Computed properties of NiAg (P63/mmc)

This crystal was derived from CoAg (P63/mmc; itself made from Pd by substitution) by replacing Co by Ni.

Method
Structure relaxed by PBEsol in the program Quantum ESPRESSO. Also run on that structure: LAK (VASP). Relaxed separately: the machine-learned potential MACE-MPA-0 and LDA (VASP).

Computing times, on virtual CPUs of a shared server
Method | k-points | One run
PBEsol (Quantum ESPRESSO) | 16×16×4 | 99 s on 6 CPUs
LDA (VASP) | 16×16×4 | not given
LAK (VASP) | 16×16×4 | not given
MACE-MPA-0 | n/a | under 1 s on 1 CPU
One run is the wall time to compute the 4-atom cell from scratch, at fixed geometry with those k-points, plus any analysis of its bands, orbitals and charges, which differs between methods.

The density of states is a broadened average over interpolated bands, and can be 20% or more from the value at the Fermi level itself. The orbitals' densities at the program's own Fermi level add up to more than the PBEsol density of states. Two such values in three are over 10% too low, and some by half. The Fermi velocity is from interpolated bands, which at times puts it 10 to 20% too low. Bulk NiAg was computed with parallel spins. At its relaxed geometry under PBEsol, one antiparallel start ends within 15 meV per magnetic atom, so the true order is left open.

Properties
Property | PBEsol | MACE-MPA-0 | LAK | LDA
Formation energy (eV/atom) | 0.293 | 0.295 | n/a | n/a
Spin moment per atom (μB) | 0.10 | n/a | 0.29 | 0.05
Volume per atom (Å³) | 13.60 | 14.59 | n/a | 13.13
Bulk modulus (GPa) | n/a | 119 | n/a | n/a
Density of states at E_F (states/eV per atom) | 1.01 | n/a | 0.80 | 0.98
Mean Fermi velocity (10⁵ m/s) | 3.0 | n/a | 4.5 | 3.0

It has no band gap in PBEsol, and the states at the Fermi level are mainly Ni d. With 21×21×5 k-points in place of 16×16×4, PBEsol gives a spin moment per atom of 0.13 μB.

Stability
At 0 K, MACE-MPA-0 finds no imaginary vibration in a supercell of 64 atoms. In PBEsol it is unstable against its elements.

Structure
The crystal is hexagonal (P63/mmc). Its primitive cell in fractional coordinates:
a, b, c = 2.689, 2.689, 8.688 Å; α, β, γ = 90°, 90°, 120°
Ni 0.3333 0.6667 0.25
Ni 0.6667 0.3333 0.75
Ag 0 0 0
Ag 0 0 0.5